Relaxed structures: HfSn2S2Se4

A uniaxial stress strained HfSn2S2Se4 along [010]. Positive strain is tensile. Indices refer to the conventional cell of the ordered crystal (Cm). The atoms and the rest of the lattice relaxed, so that the only stress is the imposed one.

HfSn2S2Se4 (Cm), relaxed in HSE06+D3 (VASP):
{"group": "Cm", "cell": {"a": 14.337, "b": 3.735, "c": 8.959, "beta": 106.37}, "sites": [["Hf", "2a", 0.3369, 0, 0.6721], ["S", "2a", 0.0186, 0.5, 0.81], ["S", "2a", 0.3134, 0.5, 0.849], ["Se", "2a", 0.1417, 0, 0.5352], ["Se", "2a", 0.1916, 0, 0.1363], ["Se", "2a", 0.3617, 0.5, 0.4724], ["Se", "2a", 0.4709, 0, 0.1915], ["Sn", "2a", 0.1663, 0.5, 0.3366], ["Sn", "2a", 0.499, 0.5, 0.9967]]}

HfSn2S2Se4 (Cm), relaxed in r2SCAN+D3(BJ) (VASP):
{"group": "Cm", "cell": {"a": 14.089, "b": 3.746, "c": 8.873, "beta": 105.04}, "sites": [["Hf", "2a", 0.3363, 0, 0.6729], ["S", "2a", 0.0202, 0.5, 0.8064], ["S", "2a", 0.3114, 0.5, 0.8513], ["Se", "2a", 0.1395, 0, 0.538], ["Se", "2a", 0.1946, 0, 0.1333], ["Se", "2a", 0.3636, 0.5, 0.4718], ["Se", "2a", 0.4686, 0, 0.1936], ["Sn", "2a", 0.1665, 0.5, 0.3365], ["Sn", "2a", 0.4994, 0.5, 0.9962]]}

HfSn2S2Se4 (Cm), +0.8% uniaxial strain along [010], relaxed in HSE06+D3 (VASP):
{"group": "Cm", "cell": {"a": 14.311, "b": 3.764, "c": 8.937, "beta": 106.36}, "sites": [["Hf", "2a", 0.3373, 0, 0.672], ["S", "2a", 0.0187, 0.5, 0.8104], ["S", "2a", 0.3135, 0.5, 0.8484], ["Se", "2a", 0.1418, 0, 0.5353], ["Se", "2a", 0.1913, 0, 0.1363], ["Se", "2a", 0.3617, 0.5, 0.4723], ["Se", "2a", 0.4708, 0, 0.1917], ["Sn", "2a", 0.1663, 0.5, 0.3367], ["Sn", "2a", 0.4986, 0.5, 0.9969]]}

HfSn2S2Se4 (Cm), +0.8% uniaxial strain along [010], relaxed in rev-vdW-DF2 (VASP):
{"group": "Cm", "cell": {"a": 13.969, "b": 3.795, "c": 8.797, "beta": 103.79}, "sites": [["Hf", "2a", 0.3364, 0, 0.6737], ["S", "2a", 0.0212, 0.5, 0.8014], ["S", "2a", 0.3087, 0.5, 0.8511], ["Se", "2a", 0.138, 0, 0.5436], ["Se", "2a", 0.1975, 0, 0.1305], ["Se", "2a", 0.3662, 0.5, 0.4702], ["Se", "2a", 0.4656, 0, 0.1959], ["Sn", "2a", 0.1666, 0.5, 0.3376], ["Sn", "2a", 0.5, 0.5, 0.996]]}

HfSn2S2Se4 (Cm), +0.8% uniaxial strain along [010], relaxed in r2SCAN+D3(BJ) (VASP):
{"group": "Cm", "cell": {"a": 14.072, "b": 3.775, "c": 8.848, "beta": 105.01}, "sites": [["Hf", "2a", 0.3366, 0, 0.6728], ["S", "2a", 0.0202, 0.5, 0.8065], ["S", "2a", 0.3115, 0.5, 0.8509], ["Se", "2a", 0.1397, 0, 0.5382], ["Se", "2a", 0.1943, 0, 0.1332], ["Se", "2a", 0.3635, 0.5, 0.4716], ["Se", "2a", 0.4686, 0, 0.1938], ["Sn", "2a", 0.1666, 0.5, 0.3366], ["Sn", "2a", 0.4991, 0.5, 0.9963]]}

HfSn2S2Se4 (Cm), +1.6% uniaxial strain along [010], relaxed in HSE06+D3 (VASP):
{"group": "Cm", "cell": {"a": 14.283, "b": 3.794, "c": 8.909, "beta": 106.29}, "sites": [["Hf", "2a", 0.3377, 0, 0.6718], ["S", "2a", 0.0187, 0.5, 0.8106], ["S", "2a", 0.3136, 0.5, 0.848], ["Se", "2a", 0.142, 0, 0.5357], ["Se", "2a", 0.191, 0, 0.1361], ["Se", "2a", 0.3617, 0.5, 0.4719], ["Se", "2a", 0.4707, 0, 0.1921], ["Sn", "2a", 0.1663, 0.5, 0.3369], ["Sn", "2a", 0.4982, 0.5, 0.9971]]}

HfSn2S2Se4 (Cm), +1.6% uniaxial strain along [010], relaxed in rev-vdW-DF2 (VASP):
{"group": "Cm", "cell": {"a": 13.95, "b": 3.826, "c": 8.769, "beta": 103.74}, "sites": [["Hf", "2a", 0.3368, 0, 0.6736], ["S", "2a", 0.0213, 0.5, 0.8016], ["S", "2a", 0.3088, 0.5, 0.8505], ["Se", "2a", 0.1382, 0, 0.5439], ["Se", "2a", 0.1972, 0, 0.1303], ["Se", "2a", 0.3662, 0.5, 0.4699], ["Se", "2a", 0.4655, 0, 0.1962], ["Sn", "2a", 0.1666, 0.5, 0.3378], ["Sn", "2a", 0.4995, 0.5, 0.9962]]}

HfSn2S2Se4 (Cm), +1.6% uniaxial strain along [010], relaxed in r2SCAN+D3(BJ) (VASP):
{"group": "Cm", "cell": {"a": 14.055, "b": 3.805, "c": 8.822, "beta": 104.98}, "sites": [["Hf", "2a", 0.3369, 0, 0.6728], ["S", "2a", 0.0201, 0.5, 0.8067], ["S", "2a", 0.3116, 0.5, 0.8504], ["Se", "2a", 0.1399, 0, 0.5385], ["Se", "2a", 0.194, 0, 0.133], ["Se", "2a", 0.3635, 0.5, 0.4714], ["Se", "2a", 0.4686, 0, 0.1941], ["Sn", "2a", 0.1666, 0.5, 0.3367], ["Sn", "2a", 0.4988, 0.5, 0.9965]]}

HfSn2S2Se4 (Cm), +2.4% uniaxial strain along [010], relaxed in HSE06+D3 (VASP):
{"group": "Cm", "cell": {"a": 14.277, "b": 3.824, "c": 8.893, "beta": 106.37}, "sites": [["Hf", "2a", 0.3381, 0, 0.6716], ["S", "2a", 0.0187, 0.5, 0.8109], ["S", "2a", 0.3139, 0.5, 0.8474], ["Se", "2a", 0.1423, 0, 0.5358], ["Se", "2a", 0.1905, 0, 0.1361], ["Se", "2a", 0.3616, 0.5, 0.4718], ["Se", "2a", 0.4708, 0, 0.1922], ["Sn", "2a", 0.1663, 0.5, 0.337], ["Sn", "2a", 0.4978, 0.5, 0.9972]]}

HfSn2S2Se4 (Cm), +2.4% uniaxial strain along [010], relaxed in rev-vdW-DF2 (VASP):
{"group": "Cm", "cell": {"a": 13.923, "b": 3.856, "c": 8.74, "beta": 103.66}, "sites": [["Hf", "2a", 0.3373, 0, 0.6735], ["S", "2a", 0.0214, 0.5, 0.8018], ["S", "2a", 0.3089, 0.5, 0.8499], ["Se", "2a", 0.1384, 0, 0.5443], ["Se", "2a", 0.1968, 0, 0.13], ["Se", "2a", 0.3663, 0.5, 0.4695], ["Se", "2a", 0.4652, 0, 0.1967], ["Sn", "2a", 0.1666, 0.5, 0.3379], ["Sn", "2a", 0.499, 0.5, 0.9964]]}

HfSn2S2Se4 (Cm), +2.4% uniaxial strain along [010], relaxed in r2SCAN+D3(BJ) (VASP):
{"group": "Cm", "cell": {"a": 14.035, "b": 3.835, "c": 8.797, "beta": 104.96}, "sites": [["Hf", "2a", 0.3372, 0, 0.6727], ["S", "2a", 0.0201, 0.5, 0.8068], ["S", "2a", 0.3118, 0.5, 0.85], ["Se", "2a", 0.1401, 0, 0.5387], ["Se", "2a", 0.1937, 0, 0.1328], ["Se", "2a", 0.3635, 0.5, 0.4712], ["Se", "2a", 0.4686, 0, 0.1944], ["Sn", "2a", 0.1666, 0.5, 0.3368], ["Sn", "2a", 0.4984, 0.5, 0.9966]]}

HfSn2S2Se4 (Cm), +2.4% uniaxial strain along [010], other dimensions held, relaxed in HSE06+D3 (VASP):
{"group": "Cm", "cell": {"a": 14.337, "b": 3.824, "c": 8.963, "beta": 106.39}, "sites": [["Hf", "2a", 0.3381, 0, 0.6717], ["S", "2a", 0.0182, 0.5, 0.8122], ["S", "2a", 0.3144, 0.5, 0.8464], ["Se", "2a", 0.1428, 0, 0.5343], ["Se", "2a", 0.1902, 0, 0.1372], ["Se", "2a", 0.3611, 0.5, 0.473], ["Se", "2a", 0.4711, 0, 0.1911], ["Sn", "2a", 0.1664, 0.5, 0.3368], ["Sn", "2a", 0.4978, 0.5, 0.9973]]}

HfSn2S2Se4 (Cm), +2.4% uniaxial strain along [010], other dimensions held, relaxed in rev-vdW-DF2 (VASP):
{"group": "Cm", "cell": {"a": 13.985, "b": 3.856, "c": 8.826, "beta": 103.85}, "sites": [["Hf", "2a", 0.3377, 0, 0.6732], ["S", "2a", 0.021, 0.5, 0.8037], ["S", "2a", 0.3094, 0.5, 0.8482], ["Se", "2a", 0.1391, 0, 0.5427], ["Se", "2a", 0.1962, 0, 0.1315], ["Se", "2a", 0.3658, 0.5, 0.4706], ["Se", "2a", 0.4655, 0, 0.1954], ["Sn", "2a", 0.1665, 0.5, 0.3379], ["Sn", "2a", 0.4988, 0.5, 0.9966]]}

HfSn2S2Se4 (Cm), +2.4% uniaxial strain along [010], other dimensions held, relaxed in r2SCAN+D3(BJ) (VASP):
{"group": "Cm", "cell": {"a": 14.085, "b": 3.835, "c": 8.874, "beta": 105.03}, "sites": [["Hf", "2a", 0.3374, 0, 0.6726], ["S", "2a", 0.0198, 0.5, 0.8083], ["S", "2a", 0.3122, 0.5, 0.8487], ["Se", "2a", 0.1405, 0, 0.5372], ["Se", "2a", 0.1933, 0, 0.1341], ["Se", "2a", 0.3631, 0.5, 0.4723], ["Se", "2a", 0.4687, 0, 0.1932], ["Sn", "2a", 0.1666, 0.5, 0.3367], ["Sn", "2a", 0.4983, 0.5, 0.9968]]}
